Crystal record: LuScNb2Si2 (Ima2)

LuScNb2Si2 was derived from ScNbSi (P4/nmm) by replacing 50% of the Sc by Lu in an ordered pattern, then rearranging the Lu and Sc atoms into a pattern of space group Ima2.

Structure relaxed by r2SCAN in our DFT code. Also run on that structure: the hybrid HSE06 (our DFT code). Relaxed separately: PBEsol (our DFT code).

Computing times, on virtual CPUs of a shared AMD EPYC server
Method | k-points | One run
r2SCAN (our DFT code) | 4×4×4 | 1.7 min on 2 CPUs
r2SCAN (VASP) | 4×4×4 | not given
PBEsol (our DFT code) | 4×4×4 | 1.8 min on 1 CPU
r2SCAN+SOC (our DFT code) | 4×4×4 | 1.7 min on 8 CPUs
OFR2 (VASP) | 4×4×4 | not given
HSE06 (our DFT code) | 4×4×4 | 1.8 min on 12 CPUs
HSE03 (our DFT code) | 4×4×4 | 88 s on 12 CPUs
One run is the wall time to compute the 24-atom cell from scratch, at fixed geometry with those k-points, plus any analysis of its bands, orbitals and charges, which differs between methods.

HSE06 tends to make a metal's bands too wide and its moments too large, so a GGA is often nearer to measurement. The density of states is a broadened average over interpolated bands, and can be 20% or more from the value at the Fermi level itself.

data_LuScNb2Si2
_symmetry_space_group_name_H-M 'Ima2'
_symmetry_Int_Tables_number 46
_cell_length_a 7.508
_cell_length_b 8.192
_cell_length_c 14.894
_cell_angle_alpha 90
_cell_angle_beta 90
_cell_angle_gamma 90
loop_
_atom_site_label
_atom_site_fract_x
_atom_site_fract_y
_atom_site_fract_z
Si1 0 0 0.8736
Si2 0 0 0.3719
Si3 0.75 0.2473 0.1263
Si4 0.25 0.2471 0.1283
Lu1 0 0 0.6775
Sc1 0 0 0.1755
Lu2 0.75 0.249 0.3223
Sc2 0.25 0.2491 0.3247
Nb1 0.0013 0.2502 0.4962
Nb2 0.25 0.0001 0.0045
Nb3 0.25 0.4999 0.0032

Formation energy (eV/atom): r2SCAN gives −0.693, PBEsol gives −0.675
Volume per atom (Å³): r2SCAN gives 19.09, PBEsol gives 18.58
Bulk modulus (GPa): PBEsol gives 122
Density of states within 0.4 eV of E_F (states/eV per atom): r2SCAN gives 0.68, HSE06 gives 0.59, PBEsol gives 0.72
Shear modulus (GPa): PBEsol gives 61
Debye temperature from elasticity (K): PBEsol gives 373

It has no band gap in r2SCAN, and the states at the Fermi level are mainly Sc d, Nb d and Lu d. It has none in HSE06 or HSE03 either. The machine-learned potential PET-OMAD-S disagrees on the shear modulus, giving 42 GPa.

At 0 K, PBEsol finds no imaginary vibration at the zone centre.